Relaxed structures: Y2Rh3GaGe4

One point defect at a time was put into Y2Rh3GaGe4: Rh vacancy (4-fold site); Ga-on-Rh antisite (4-fold site); Ga-on-Rh antisite (5-fold site). The perfect cell has 30 atoms. Its lattice was held, and the atoms relaxed.

Y2Rh3GaGe4 (P-4m2), relaxed in r2SCAN:
{"group": "P-4m2", "cell": {"a": 4.156, "c": 10.325}, "sites": [["Ga", "1b", 0.5, 0.5, 0], ["Ge", "1c", 0.5, 0.5, 0.5], ["Ge", "1d", 0, 0, 0.5], ["Ge", "2g", 0, 0.5, 0.1447], ["Rh", "1a", 0, 0, 0], ["Rh", "2g", 0, 0.5, 0.376], ["Y", "2g", 0, 0.5, 0.7433]]}

Y2Rh3GaGe4 (P-4m2), relaxed in PBEsol:
{"group": "P-4m2", "cell": {"a": 4.128, "c": 10.287}, "sites": [["Ga", "1b", 0.5, 0.5, 0], ["Ge", "1c", 0.5, 0.5, 0.5], ["Ge", "1d", 0, 0, 0.5], ["Ge", "2g", 0, 0.5, 0.1447], ["Rh", "1a", 0, 0, 0], ["Rh", "2g", 0, 0.5, 0.3754], ["Y", "2g", 0, 0.5, 0.7437]]}

A neutral Rh vacancy (4-fold site) in Y2Rh3GaGe4 (P-4m2), 30-atom cell, relaxed in r2SCAN:
{"group": "C222", "cell": {"a": 5.878, "b": 17.634, "c": 10.325}, "sites": [["Ga", "2b", 0, 0.5, 0], ["Ga", "4g", 0, 0.1695, 0], ["Ge", "2c", 0, 0.5, 0.5], ["Ge", "2d", 0, 0, 0.5], ["Ge", "4h", 0, 0.1634, 0.5], ["Ge", "4h", 0, 0.3376, 0.5], ["Ge", "4k", 0.25, 0.25, 0.1518], ["Ge", "8l", 0.2384, 0.4116, 0.86], ["Rh", "4g", 0, 0.3243, 0], ["Rh", "4k", 0.25, 0.25, 0.383], ["Rh", "8l", 0.2482, 0.0808, 0.6291], ["Y", "4k", 0.25, 0.25, 0.7365], ["Y", "8l", 0.2495, 0.416, 0.2551]]}

A neutral Rh vacancy (4-fold site) in Y2Rh3GaGe4 (P-4m2), 30-atom cell, relaxed in PBEsol:
{"group": "C222", "cell": {"a": 5.838, "b": 17.515, "c": 10.287}, "sites": [["Ga", "2b", 0, 0.5, 0], ["Ga", "4g", 0, 0.1699, 0], ["Ge", "2c", 0, 0.5, 0.5], ["Ge", "2d", 0, 0, 0.5], ["Ge", "4h", 0, 0.1636, 0.5], ["Ge", "4h", 0, 0.3374, 0.5], ["Ge", "4k", 0.25, 0.25, 0.1519], ["Ge", "8l", 0.2405, 0.4121, 0.8603], ["Rh", "4g", 0, 0.325, 0], ["Rh", "4k", 0.25, 0.25, 0.3822], ["Rh", "8l", 0.2479, 0.0808, 0.6297], ["Y", "4k", 0.25, 0.25, 0.7373], ["Y", "8l", 0.2486, 0.4159, 0.2554]]}

A neutral Ga-on-Rh antisite (4-fold site) in Y2Rh3GaGe4 (P-4m2), 30-atom cell, relaxed in r2SCAN:
{"group": "C222", "cell": {"a": 5.878, "b": 17.634, "c": 10.325}, "sites": [["Ga", "2a", 0, 0, 0], ["Ga", "2b", 0, 0.5, 0], ["Ga", "4g", 0, 0.1748, 0], ["Ge", "2c", 0, 0.5, 0.5], ["Ge", "2d", 0, 0, 0.5], ["Ge", "4h", 0, 0.1659, 0.5], ["Ge", "4h", 0, 0.3347, 0.5], ["Ge", "4k", 0.25, 0.25, 0.1499], ["Ge", "8l", 0.2482, 0.4124, 0.8536], ["Rh", "4g", 0, 0.3342, 0], ["Rh", "4k", 0.25, 0.25, 0.3792], ["Rh", "8l", 0.2485, 0.0826, 0.6247], ["Y", "4k", 0.25, 0.25, 0.7383], ["Y", "8l", 0.2471, 0.4159, 0.2607]]}

A neutral Ga-on-Rh antisite (4-fold site) in Y2Rh3GaGe4 (P-4m2), 30-atom cell, relaxed in PBEsol:
{"group": "C222", "cell": {"a": 5.838, "b": 17.515, "c": 10.287}, "sites": [["Ga", "2a", 0, 0, 0], ["Ga", "2b", 0, 0.5, 0], ["Ga", "4g", 0, 0.1744, 0], ["Ge", "2c", 0, 0.5, 0.5], ["Ge", "2d", 0, 0, 0.5], ["Ge", "4h", 0, 0.1657, 0.5], ["Ge", "4h", 0, 0.3349, 0.5], ["Ge", "4k", 0.25, 0.25, 0.1503], ["Ge", "8l", 0.2459, 0.4118, 0.8537], ["Rh", "4g", 0, 0.333, 0], ["Rh", "4k", 0.25, 0.25, 0.379], ["Rh", "8l", 0.2486, 0.0825, 0.6255], ["Y", "4k", 0.25, 0.25, 0.7391], ["Y", "8l", 0.2483, 0.4162, 0.2592]]}

A neutral Ga-on-Rh antisite (5-fold site) in Y2Rh3GaGe4 (P-4m2), 30-atom cell, relaxed in r2SCAN:
30
Lattice="4.1563 4.1563 0 -8.3125 4.1563 0 0 0 10.325" pbc="T T T"
Ga -2.342 2.137 0.03
Rh -0.078 4.415 0.01
Ga -5.97 6.176 0.03
Rh -4.079 8.054 0.01
Ge -6.197 4.139 1.513
Ge -2.116 4.173 1.513
Ge 2.078 4.156 1.451
Y 0 2.078 2.443
Y -4.16 2.087 2.67
Y -4.152 6.226 2.67
Rh -2.017 4.12 3.896
Rh -6.296 4.192 3.896
Rh 2.078 4.156 3.876
Ge -4.156 4.156 5.101
Ge -2.078 6.234 5.131
Ge -0.022 0.082 5.18
Ge -1.987 2.062 5.151
Ge 1.987 2.094 5.151
Ge 0.022 4.075 5.18
Rh -4.103 2.053 6.334
Rh -4.21 6.259 6.334
Ga 0 2.078 6.821
Y -6.238 4.148 7.602
Y -2.074 4.164 7.602
Y 2.078 4.156 7.734
Ge -4.225 2.152 8.697
Ge -4.088 6.161 8.697
Ge 0 2.078 9.271
Rh -4.156 4.156 10.266
Ga -2.078 6.234 10.291

A neutral Ga-on-Rh antisite (5-fold site) in Y2Rh3GaGe4 (P-4m2), 30-atom cell, relaxed in PBEsol:
30
Lattice="4.1282 4.1282 0 -8.2564 4.1282 0 0 0 10.2874" pbc="T T T"
Ga -2.331 2.128 0.024
Rh -0.083 4.377 0.008
Ga -5.925 6.128 0.024
Rh -4.045 8.007 0.008
Ge 2.064 4.128 1.43
Ge -6.153 4.111 1.511
Ge -2.104 4.146 1.511
Y 0 2.064 2.429
Y -4.131 2.072 2.655
Y -4.125 6.184 2.655
Rh 2.064 4.128 3.837
Rh -2.001 4.094 3.878
Rh -6.256 4.163 3.878
Ge -1.97 2.044 5.131
Ge 1.97 2.084 5.131
Ge -4.128 4.128 5.08
Ge -2.064 6.192 5.115
Ge -0.029 0.084 5.161
Ge 0.029 4.045 5.161
Rh -4.072 2.038 6.314
Rh -4.184 6.219 6.314
Ga 0 2.064 6.816
Y -6.198 4.126 7.58
Y -2.058 4.131 7.58
Y 2.064 4.128 7.723
Ge -4.206 2.141 8.661
Ge -4.051 6.116 8.661
Ge 0 2.064 9.255
Rh -4.128 4.128 10.235
Ga -2.064 6.192 10.259
